Relaxed structures: ZrTi5AlAs2

In ZrTi5AlAs2, every As atom was replaced by P or Sb. Each began in the structure of ZrTi5AlAs2, and the atoms and the lattice relaxed within its symmetry.

ZrTi5AlP2 (Amm2), relaxed in PBEsol:
{"group": "Amm2", "cell": {"a": 3.532, "b": 11.746, "c": 6.89}, "sites": [["Al", "2a", 0, 0, 0.018], ["P", "4e", 0.5, 0.1697, 0.4925], ["Ti", "2a", 0, 0, 0.4096], ["Ti", "4d", 0, 0.2095, 0.7908], ["Ti", "4e", 0.5, 0.1348, 0.1345], ["Zr", "2b", 0.5, 0, 0.7369]]}

ZrTi5AlP2 (Amm2), relaxed in HSE06:
{"group": "Amm2", "cell": {"a": 3.6, "b": 11.74, "c": 6.864}, "sites": [["Al", "2a", 0, 0, 0.0147], ["P", "4e", 0.5, 0.1714, 0.4938], ["Ti", "2a", 0, 0, 0.4075], ["Ti", "4d", 0, 0.2097, 0.7922], ["Ti", "4e", 0.5, 0.1314, 0.1344], ["Zr", "2b", 0.5, 0, 0.7371]]}

ZrTi5AlSb2 (Amm2), relaxed in PBEsol:
{"group": "Amm2", "cell": {"a": 3.692, "b": 12.44, "c": 7.261}, "sites": [["Al", "2a", 0, 0, 0.0148], ["Sb", "4e", 0.5, 0.1707, 0.4941], ["Ti", "2a", 0, 0, 0.3951], ["Ti", "4d", 0, 0.199, 0.7982], ["Ti", "4e", 0.5, 0.1229, 0.1261], ["Zr", "2b", 0.5, 0, 0.7531]]}

ZrTi5AlSb2 (Amm2), relaxed in HSE06:
{"group": "Amm2", "cell": {"a": 3.817, "b": 12.371, "c": 7.198}, "sites": [["Al", "2a", 0, 0, 0.013], ["Sb", "4e", 0.5, 0.1715, 0.4946], ["Ti", "2a", 0, 0, 0.3931], ["Ti", "4d", 0, 0.1987, 0.8008], ["Ti", "4e", 0.5, 0.1188, 0.1229], ["Zr", "2b", 0.5, 0, 0.7573]]}

ZrTi5AlP2 (Amm2), held on the lattice of ZrTi5AlAs2, relaxed in r2SCAN:
{"group": "Amm2", "cell": {"a": 3.663, "b": 12.015, "c": 7.015}, "sites": [["Al", "2a", 0, 0, 0.015], ["P", "4e", 0.5, 0.171, 0.4932], ["Ti", "2a", 0, 0, 0.4073], ["Ti", "4d", 0, 0.2095, 0.7933], ["Ti", "4e", 0.5, 0.1324, 0.1341], ["Zr", "2b", 0.5, 0, 0.7364]]}

ZrTi5AlP2 (Amm2), held on the lattice of ZrTi5AlAs2, relaxed in PBEsol:
{"group": "Amm2", "cell": {"a": 3.587, "b": 11.96, "c": 7.002}, "sites": [["Al", "2a", 0, 0, 0.0173], ["P", "4e", 0.5, 0.1697, 0.4927], ["Ti", "2a", 0, 0, 0.4091], ["Ti", "4d", 0, 0.2097, 0.7914], ["Ti", "4e", 0.5, 0.1349, 0.1346], ["Zr", "2b", 0.5, 0, 0.7359]]}

ZrTi5AlP2 (Amm2), held on the lattice of ZrTi5AlAs2, relaxed in HSE06:
{"group": "Amm2", "cell": {"a": 3.674, "b": 11.928, "c": 6.963}, "sites": [["Al", "2a", 0, 0, 0.0136], ["P", "4e", 0.5, 0.1719, 0.4942], ["Ti", "2a", 0, 0, 0.4064], ["Ti", "4d", 0, 0.2099, 0.7931], ["Ti", "4e", 0.5, 0.1308, 0.1344], ["Zr", "2b", 0.5, 0, 0.7364]]}
